Crystal record: VPt4Ge3 (I4/mmm)

VPt4Ge3 was derived from VRu4Ge3 (I4/mmm) by replacing Ru by Pt.

How was it computed?
The geometry is from PBEsol (VASP, 500 eV cutoff) under symmetry constraints. Values from the machine-learned potential PET-OMat-S follow a separate relaxation.

Computing times, on virtual CPUs of a shared Intel Xeon server
Method | k-points | One run
PBEsol (VASP) | 9×9×9 | not given
SCAN (VASP) | 9×9×9 | not given
PET-OMat-S | n/a | under 1 s on 1 CPU
PBEsol+DMFT (w2dynamics) | 8×8×8 | 10 min on 8 CPUs
One run is the wall time to compute the 8-atom cell from scratch, at fixed geometry with those k-points, plus any analysis of its bands, orbitals and charges, which differs between methods. DMFT's k-points and times are for primitive cells, which can have fewer atoms, and one run covers its bands and all the iterations of its loop.

A machine-learned potential finds that this structure, once disturbed, distorts and gains at least 109 meV per atom. The anisotropy is the energy with the spins across an axis, as a mean over such directions, less that with them along it. Here that axis is the crystal's main axis of symmetry. It is the spin-orbit part alone, with no dipolar or shape energy, for a perfectly ordered crystal at 0 K, from the magnetic force theorem on a finer k-mesh than the one listed (in the first method, 14×14×14). In tests on 17 metals, PBEsol gave the measured sign for 16, but came within a factor of two for only 10. The spins were started parallel, and another order may lie lower.

What does the calculation predict?
Property | Method and value
Formation energy (eV/atom) | PBEsol gives −0.227, PET-OMat-S gives −0.209
Spin moment per atom (μB) | PBEsol gives 0.17
Volume per atom (Å³) | PBEsol gives 15.23, PET-OMat-S gives 15.95
Magnetocrystalline anisotropy (positive for an easy axis), in meV/atom | PBEsol gives −0.124

It has no band gap in PBEsol, and the states at the Fermi level are mainly V d and Pt d. Dynamical mean-field theory (PBEsol+DMFT in w2dynamics; U = 4.9 eV and J = 0.64 eV on V d) describes the paramagnet at 600 K. Such results depend on U and J. The paramagnet is a bad metal, in which d electrons of V scatter too strongly to form quasiparticles, so it has no mass enhancement. It has unscreened d moments of up to 1.9 μB.

What is known of its stability?
At 0 K, PET-OMat-S finds it unstable, with imaginary vibration at the zone centre (down to 63i cm⁻¹).

Where are the atoms?
The crystal is tetragonal (I4/mmm). Its primitive cell in fractional coordinates:
a, b, c = 4.703, 4.703, 6.435 Å; α, β, γ = 111.44°, 68.56°, 90°
V 0 0 0
Ge 0.5 0.5 0
Ge 0.2387 0.7613 0.5225
Ge 0.7613 0.2387 0.4775
Pt 0.6205 0.8795 0.759
Pt 0.3795 0.1205 0.241
Pt 0.1205 0.3795 0.759
Pt 0.8795 0.6205 0.241